Magnetic moments of K3HoV2Se8 (P21)

The starting structure is that of Rb3SmP2S8 (P21), with Sm replaced by Ho, P replaced by V, Rb replaced by K, and S replaced by Se.

VASP relaxed the atoms and the lattice in PBE, with PBE PAW potentials (K_sv, V_pv, Se, Ho_3), a 520 eV cutoff, Gaussian smearing of 0.05 eV and 3×3×2 k-points along the computed cell's own vectors. The spins are collinear and spin–orbit coupling is left out, so no moment has an orbital part. An atom's moment is the part within a sphere round it, so the atoms' moments needn't add up to the cell's.

Computing times, on virtual CPUs of a shared Intel Xeon server
Method | k-points | Work | Runs | Total CPU time
PBE (VASP) | 3×3×2 | 1 cell of 28 atoms, relaxed | 4 | 6.2 h
A total includes any relaxation, mostly from another method's geometry, and further runs for band edges, spin states, other properties or references, whose cells and meshes can differ.

The 4f electrons of Ho are frozen in the core, as in Ho³⁺, so no computed moment includes theirs. By Hund's rules the free ion has 10 μB, from spin and orbit together, and a crystal's field can lower that. The PBE formation energy is against the pure elements, each relaxed by the same method. It includes the fitted corrections of Wang et al. (2021) that the Materials Project uses: −0.472 eV for each Se. In a test on known compounds, such values lay typically 0.05 eV per atom from measured enthalpies, and over 0.18 in one case of ten. It doesn't show whether the crystal is stable against other compounds.

The crystal is monoclinic, P21 (No. 4), with a = 9.405 Å, b = 7.091 Å, c = 12.788 Å, β = 90.3°. These and the sites are of the conventional cell, and the computed one has 28 atoms.

Element | Site | Position | Spin moment in PBE, without the 4f electrons of Ho (μB)
K | 2a | 0.6208, 0.3156, 0.1162 | 0.00
K | 2a | 0.1391, 0.8097, 0.4126 | 0.00
K | 2a | 0.4011, 0.3036, 0.6444 | 0.00
V | 2a | 0.3564, 0.3079, 0.3339 | 0.00
V | 2a | 0.1030, 0.3331, 0.8612 | 0.00
Se | 2a | 0.8854, 0.0815, 0.2521 | 0.00
Se | 2a | 0.6948, 0.8110, 0.0369 | 0.00
Se | 2a | 0.0749, 0.0667, 0.7616 | 0.00
Se | 2a | 0.0853, 0.8894, 0.0319 | 0.00
Se | 2a | 0.1680, 0.3077, 0.4450 | 0.00
Se | 2a | 0.3228, 0.5516, 0.2174 | 0.00
Se | 2a | 0.5732, 0.3187, 0.4103 | 0.00
Se | 2a | 0.3362, 0.0459, 0.2262 | 0.00
Ho | 2a | 0.1107, 0.2800, 0.1405 | 0.00

Property | Method and value
Net spin moment of the 28-atom cell, without the 4f electrons of Ho | PBE gives 0.00 μB
Formation energy | PBE gives −1.365 eV/atom
Volume | PBE gives 30.46 Å³ per atom

In PBE the state given has no atom with a moment of 0.1 μB or more, and a gap at the computed k-points. Its spins started with sizes of 3 μB on V. The crystal was first relaxed from a start with parallel spins, and two other patterns of signs were then tried at that geometry. Both ended with much the same moments as the first. An order that wasn't tried may lie lower. The relaxation kept the symmetry of the atoms and their starting spins. Any distortions of under 0.02 Å were then averaged out.